Relaxed structures: TaNbO5

Shear strain was applied to TaNbO5 between [001] and [010]. The strain is the decrease of the right angle between them, in hundredths of a radian. Indices refer to the conventional cell of the ordered crystal (Cm). Only the atoms relaxed in the strained cells.

TaNbO5 (Cm), +1.5% shear strain between [001] and [010], relaxed in HSE06 (VASP):
7
Lattice="-2.9805 3.3146 3.2263 -3.0319 -3.3585 3.2264 5.8016 0.0424 -0.0029" pbc="T T T"
O 1.803 -0.31 0.579
Nb 3.415 -0.307 1.428
O -1.491 1.307 1.616
O 2.784 -0.322 3.215
O -4.497 1.301 4.842
Ta -3.638 -0.379 5.027
O -2.008 -0.377 5.868

TaNbO5 (Cm), +1.5% shear strain between [001] and [010], relaxed in PBEsol (Quantum ESPRESSO):
7
Lattice="-2.909 3.3493 3.2316 -2.9591 -3.3937 3.2316 5.6637 0.0429 -0.0017" pbc="T T T"
O 1.712 -0.313 0.567
Nb 3.338 -0.31 1.425
O -1.45 1.319 1.62
O 2.712 -0.325 3.222
O -4.385 1.316 4.851
Ta -3.554 -0.383 5.047
O -1.913 -0.38 5.884

TaNbO5 (Cm), +1.5% shear strain between [001] and [010], relaxed in r2SCAN (VASP) (doubtful: it relaxed to a cell whose proportions differ from the given one's by over 8%):
7
Lattice="-2.8013 3.3851 3.2585 -2.8495 -3.43 3.2585 5.4511 0.0433 -0.0044" pbc="T T T"
O 1.602 -0.321 0.561
Nb 3.21 -0.313 1.448
O 4.042 1.38 1.631
O 2.594 -0.343 3.243
O -4.195 1.345 4.896
Ta -3.423 -0.385 5.084
O -1.796 -0.389 5.929

TaNbO5 (Cm), +3% shear strain between [001] and [010], relaxed in HSE06 (VASP):
7
Lattice="-2.9549 3.2926 3.2263 -3.0575 -3.3805 3.2264 5.8016 0.0849 -0.0029" pbc="T T T"
O 1.8 -0.277 0.579
Nb 3.412 -0.271 1.428
O -1.48 1.295 1.616
O 2.782 -0.301 3.216
O -4.488 1.268 4.842
Ta -3.64 -0.416 5.027
O -2.011 -0.411 5.868

TaNbO5 (Cm), +3% shear strain between [001] and [010], relaxed in PBEsol (Quantum ESPRESSO):
7
Lattice="-2.8839 3.3271 3.2316 -2.9841 -3.4159 3.2316 5.6637 0.0858 -0.0017" pbc="T T T"
O 1.71 -0.281 0.567
Nb 3.335 -0.275 1.425
O -1.44 1.308 1.619
O 2.709 -0.304 3.222
O -4.375 1.283 4.851
Ta -3.556 -0.421 5.047
O -1.916 -0.415 5.884

TaNbO5 (Cm), +3% shear strain between [001] and [010], relaxed in r2SCAN (VASP) (doubtful: it relaxed to a cell whose proportions differ from the given one's by over 8%):
7
Lattice="-2.7772 3.3627 3.2585 -2.8736 -3.4524 3.2586 5.4511 0.0867 -0.0044" pbc="T T T"
O 1.601 -0.286 0.561
Nb 3.207 -0.278 1.449
O -1.386 1.319 1.635
O 2.592 -0.311 3.244
O -4.199 1.305 4.895
Ta -3.426 -0.423 5.084
O -1.8 -0.421 5.929

TaNbO5 (Cm), +4.5% shear strain between [001] and [010], relaxed in HSE06 (VASP):
7
Lattice="-2.9292 3.2706 3.2263 -3.0832 -3.4025 3.2264 5.8016 0.1273 -0.0029" pbc="T T T"
O 1.798 -0.246 0.579
Nb 3.41 -0.236 1.428
O -1.471 1.285 1.615
O 2.779 -0.279 3.216
O -4.477 1.236 4.844
Ta -3.643 -0.454 5.027
O -2.014 -0.447 5.868

TaNbO5 (Cm), +4.5% shear strain between [001] and [010], relaxed in PBEsol (Quantum ESPRESSO):
7
Lattice="-2.8589 3.3049 3.2316 -3.0092 -3.4382 3.2317 5.6637 0.1286 -0.0017" pbc="T T T"
O 1.708 -0.249 0.567
Nb 3.333 -0.239 1.425
O -1.431 1.298 1.618
O 2.707 -0.283 3.222
O -4.364 1.25 4.852
Ta -3.559 -0.458 5.047
O -1.919 -0.451 5.885

TaNbO5 (Cm), +4.5% shear strain between [001] and [010], relaxed in r2SCAN (VASP) (doubtful: it relaxed to a cell whose proportions differ from the given one's by over 8%):
7
Lattice="-2.7531 3.3402 3.2585 -2.8977 -3.4749 3.2586 5.4511 0.13 -0.0044" pbc="T T T"
O 1.597 -0.256 0.562
Nb 3.204 -0.242 1.448
O 4.063 1.444 1.627
O 2.595 -0.295 3.245
O -4.182 1.275 4.895
Ta -3.428 -0.46 5.083
O -1.803 -0.458 5.931
